Relaxed structures: InGaSe2

Biaxial strain was applied to InGaSe2 in the (0001) plane. Positive strain is tensile. The atoms and the rest of the lattice relaxed, so that the only stress is the imposed one.

InGaSe2 (P3m1), relaxed in r2SCAN+D3(BJ) (VASP):
{"group": "P3m1", "cell": {"a": 3.88, "c": 33.121}, "sites": [["Ga", "1a", 0, 0, 0.4226], ["Ga", "1a", 0, 0, 0.9113], ["Ga", "1c", "2/3", "1/3", 0.5874], ["Ga", "1c", "2/3", "1/3", 0.661], ["In", "1a", 0, 0, 0.3438], ["In", "1a", 0, 0, 0.8324], ["In", "1c", "2/3", "1/3", 0.0824], ["In", "1c", "2/3", "1/3", 0.1663], ["Se", "1a", 0, 0, 0.0418], ["Se", "1a", 0, 0, 0.2068], ["Se", "1a", 0, 0, 0.5542], ["Se", "1a", 0, 0, 0.6941], ["Se", "1c", "2/3", "1/3", 0.3032], ["Se", "1c", "2/3", "1/3", 0.456], ["Se", "1c", "2/3", "1/3", 0.7919], ["Se", "1c", "2/3", "1/3", 0.9447]]}

InGaSe2 (P3m1), -0.75% biaxial strain in the (0001) plane, relaxed in r2SCAN+D3(BJ) (VASP):
{"group": "P3m1", "cell": {"a": 3.851, "c": 33.288}, "sites": [["Ga", "1a", 0, 0, 0.4221], ["Ga", "1a", 0, 0, 0.9111], ["Ga", "1c", "2/3", "1/3", 0.5883], ["Ga", "1c", "2/3", "1/3", 0.6614], ["In", "1a", 0, 0, 0.3437], ["In", "1a", 0, 0, 0.8327], ["In", "1c", "2/3", "1/3", 0.0824], ["In", "1c", "2/3", "1/3", 0.1658], ["Se", "1a", 0, 0, 0.0415], ["Se", "1a", 0, 0, 0.2066], ["Se", "1a", 0, 0, 0.5548], ["Se", "1a", 0, 0, 0.6947], ["Se", "1c", "2/3", "1/3", 0.3028], ["Se", "1c", "2/3", "1/3", 0.4558], ["Se", "1c", "2/3", "1/3", 0.7918], ["Se", "1c", "2/3", "1/3", 0.9447]]}

InGaSe2 (P3m1), -0.75% biaxial strain in the (0001) plane, relaxed in PBE+D3(BJ) (GPAW):
{"group": "P3m1", "cell": {"a": 3.863, "c": 32.892}, "sites": [["Ga", "1a", 0, 0, 0.4223], ["Ga", "1a", 0, 0, 0.9117], ["Ga", "1c", "2/3", "1/3", 0.5871], ["Ga", "1c", "2/3", "1/3", 0.6617], ["In", "1a", 0, 0, 0.3428], ["In", "1a", 0, 0, 0.8323], ["In", "1c", "2/3", "1/3", 0.0824], ["In", "1c", "2/3", "1/3", 0.1667], ["Se", "1a", 0, 0, 0.0404], ["Se", "1a", 0, 0, 0.2085], ["Se", "1a", 0, 0, 0.5523], ["Se", "1a", 0, 0, 0.6964], ["Se", "1c", "2/3", "1/3", 0.301], ["Se", "1c", "2/3", "1/3", 0.4573], ["Se", "1c", "2/3", "1/3", 0.7904], ["Se", "1c", "2/3", "1/3", 0.9467]]}

InGaSe2 (P3m1), +0.75% biaxial strain in the (0001) plane, relaxed in r2SCAN+D3(BJ) (VASP):
{"group": "P3m1", "cell": {"a": 3.909, "c": 32.98}, "sites": [["Ga", "1a", 0, 0, 0.4228], ["Ga", "1a", 0, 0, 0.9114], ["Ga", "1c", "2/3", "1/3", 0.5873], ["Ga", "1c", "2/3", "1/3", 0.6612], ["In", "1a", 0, 0, 0.3436], ["In", "1a", 0, 0, 0.8321], ["In", "1c", "2/3", "1/3", 0.0823], ["In", "1c", "2/3", "1/3", 0.1666], ["Se", "1a", 0, 0, 0.042], ["Se", "1a", 0, 0, 0.2068], ["Se", "1a", 0, 0, 0.5543], ["Se", "1a", 0, 0, 0.694], ["Se", "1c", "2/3", "1/3", 0.3033], ["Se", "1c", "2/3", "1/3", 0.456], ["Se", "1c", "2/3", "1/3", 0.7919], ["Se", "1c", "2/3", "1/3", 0.9445]]}

InGaSe2 (P3m1), +0.75% biaxial strain in the (0001) plane, relaxed in PBE+D3(BJ) (GPAW):
{"group": "P3m1", "cell": {"a": 3.921, "c": 32.607}, "sites": [["Ga", "1a", 0, 0, 0.4227], ["Ga", "1a", 0, 0, 0.912], ["Ga", "1c", "2/3", "1/3", 0.5867], ["Ga", "1c", "2/3", "1/3", 0.6621], ["In", "1a", 0, 0, 0.3425], ["In", "1a", 0, 0, 0.8318], ["In", "1c", "2/3", "1/3", 0.0819], ["In", "1c", "2/3", "1/3", 0.1671], ["Se", "1a", 0, 0, 0.0406], ["Se", "1a", 0, 0, 0.2083], ["Se", "1a", 0, 0, 0.5525], ["Se", "1a", 0, 0, 0.6962], ["Se", "1c", "2/3", "1/3", 0.3013], ["Se", "1c", "2/3", "1/3", 0.4572], ["Se", "1c", "2/3", "1/3", 0.7906], ["Se", "1c", "2/3", "1/3", 0.9465]]}

InGaSe2 (P3m1), +1.5% biaxial strain in the (0001) plane, relaxed in r2SCAN+D3(BJ) (VASP):
{"group": "P3m1", "cell": {"a": 3.938, "c": 32.85}, "sites": [["Ga", "1a", 0, 0, 0.4228], ["Ga", "1a", 0, 0, 0.9115], ["Ga", "1c", "2/3", "1/3", 0.5872], ["Ga", "1c", "2/3", "1/3", 0.6614], ["In", "1a", 0, 0, 0.3432], ["In", "1a", 0, 0, 0.8319], ["In", "1c", "2/3", "1/3", 0.0821], ["In", "1c", "2/3", "1/3", 0.1668], ["Se", "1a", 0, 0, 0.0421], ["Se", "1a", 0, 0, 0.2067], ["Se", "1a", 0, 0, 0.5545], ["Se", "1a", 0, 0, 0.694], ["Se", "1c", "2/3", "1/3", 0.3034], ["Se", "1c", "2/3", "1/3", 0.4558], ["Se", "1c", "2/3", "1/3", 0.792], ["Se", "1c", "2/3", "1/3", 0.9444]]}

InGaSe2 (P3m1), +1.5% biaxial strain in the (0001) plane, relaxed in PBE+D3(BJ) (GPAW):
{"group": "P3m1", "cell": {"a": 3.951, "c": 32.457}, "sites": [["Ga", "1a", 0, 0, 0.423], ["Ga", "1a", 0, 0, 0.9122], ["Ga", "1c", "2/3", "1/3", 0.5866], ["Ga", "1c", "2/3", "1/3", 0.6623], ["In", "1a", 0, 0, 0.3423], ["In", "1a", 0, 0, 0.8315], ["In", "1c", "2/3", "1/3", 0.0816], ["In", "1c", "2/3", "1/3", 0.1673], ["Se", "1a", 0, 0, 0.0406], ["Se", "1a", 0, 0, 0.2082], ["Se", "1a", 0, 0, 0.5526], ["Se", "1a", 0, 0, 0.6962], ["Se", "1c", "2/3", "1/3", 0.3015], ["Se", "1c", "2/3", "1/3", 0.4572], ["Se", "1c", "2/3", "1/3", 0.7906], ["Se", "1c", "2/3", "1/3", 0.9464]]}

InGaSe2 (P3m1), +1.5% biaxial strain in the (0001) plane, other dimensions held, relaxed in r2SCAN+D3(BJ) (VASP):
{"group": "P3m1", "cell": {"a": 3.938, "c": 33.144}, "sites": [["Ga", "1a", 0, 0, 0.4225], ["Ga", "1a", 0, 0, 0.9114], ["Ga", "1c", "2/3", "1/3", 0.5873], ["Ga", "1c", "2/3", "1/3", 0.661], ["In", "1a", 0, 0, 0.3435], ["In", "1a", 0, 0, 0.8323], ["In", "1c", "2/3", "1/3", 0.0825], ["In", "1c", "2/3", "1/3", 0.1665], ["Se", "1a", 0, 0, 0.0428], ["Se", "1a", 0, 0, 0.2061], ["Se", "1a", 0, 0, 0.5549], ["Se", "1a", 0, 0, 0.6933], ["Se", "1c", "2/3", "1/3", 0.3039], ["Se", "1c", "2/3", "1/3", 0.4552], ["Se", "1c", "2/3", "1/3", 0.7928], ["Se", "1c", "2/3", "1/3", 0.9441]]}

InGaSe2 (P3m1), +1.5% biaxial strain in the (0001) plane, other dimensions held, relaxed in PBE+D3(BJ) (GPAW):
{"group": "P3m1", "cell": {"a": 3.951, "c": 32.75}, "sites": [["Ga", "1a", 0, 0, 0.4225], ["Ga", "1a", 0, 0, 0.9119], ["Ga", "1c", "2/3", "1/3", 0.5869], ["Ga", "1c", "2/3", "1/3", 0.6621], ["In", "1a", 0, 0, 0.3425], ["In", "1a", 0, 0, 0.8319], ["In", "1c", "2/3", "1/3", 0.0819], ["In", "1c", "2/3", "1/3", 0.167], ["Se", "1a", 0, 0, 0.0412], ["Se", "1a", 0, 0, 0.2076], ["Se", "1a", 0, 0, 0.5531], ["Se", "1a", 0, 0, 0.6957], ["Se", "1c", "2/3", "1/3", 0.3019], ["Se", "1c", "2/3", "1/3", 0.4566], ["Se", "1c", "2/3", "1/3", 0.7913], ["Se", "1c", "2/3", "1/3", 0.946]]}
